Crystal record: BaHgIn (P63/mmc)

BaHgIn was built from BaHgSn (P63/mmc) by replacing Sn by In.

Method
r2SCAN: meta-GGA DFT (VASP), gave the structure
HSE06: hybrid DFT (VASP), at the r2SCAN geometry
PBEsol: plane-wave DFT (VASP), relaxed for itself
SG4: plane-wave DFT (VASP), relaxed for itself

Computing times, on virtual CPUs of a shared Intel Xeon server
Method | k-points | One run
r2SCAN (VASP) | 9×9×4 | not given
r2SCAN (GPAW) | 9×9×4 | 7.5 min on 8 CPUs
PBEsol (VASP) | 9×9×4 | not given
SG4 (VASP) | 9×9×4 | not given
SCAN (VASP) | 9×9×4 | not given
HSE06 (VASP) | 8×8×4 | not given
One run is the wall time to compute the 6-atom cell from scratch, at fixed geometry with those k-points, plus any analysis of its bands, orbitals and charges, which differs between methods. HSE06 (VASP) takes its exact exchange from every second k-point along each axis.

A machine-learned potential finds that this structure, once disturbed, distorts and gains at least 28 meV per atom. In a related crystal, the density of states at E_F still moved on a denser k-mesh. HSE06 tends to make a metal's bands too wide and its moments too large, so a GGA is often nearer to measurement. SG4 is a GGA for solids, built on the semiclassical atom's expansion to fourth order. The density of states is a broadened average over interpolated bands, and can be 20% or more from the value at the Fermi level itself.

Structure
data_BaHgIn
_symmetry_space_group_name_H-M 'P63/mmc'
_symmetry_Int_Tables_number 194
_cell_length_a 5.158
_cell_length_b 5.158
_cell_length_c 8.583
_cell_angle_alpha 90
_cell_angle_beta 90
_cell_angle_gamma 120
loop_
_atom_site_label
_atom_site_fract_x
_atom_site_fract_y
_atom_site_fract_z
In1 0.6667 0.3333 0.25
Ba1 0 0 0
Hg1 0.3333 0.6667 0.25

Stability
At 0 K, local-orbital PBEsol in the program SIESTA finds no imaginary vibration at the zone centre.

Properties
Method | Formation energy (eV/atom) | Volume per atom (Å³) | Density of states at E_F (states/eV per atom)
r2SCAN | −0.571 | 32.96 | 0.66
HSE06 | n/a | n/a | 0.52
PBEsol | −0.519 | 30.93 | 0.60
SG4 | −0.492 | 30.76 | 0.58

It has no band gap in r2SCAN. It has none in HSE06 either. The machine-learned potential SevenNet-0 has no result, as it relaxes the crystal to another structure.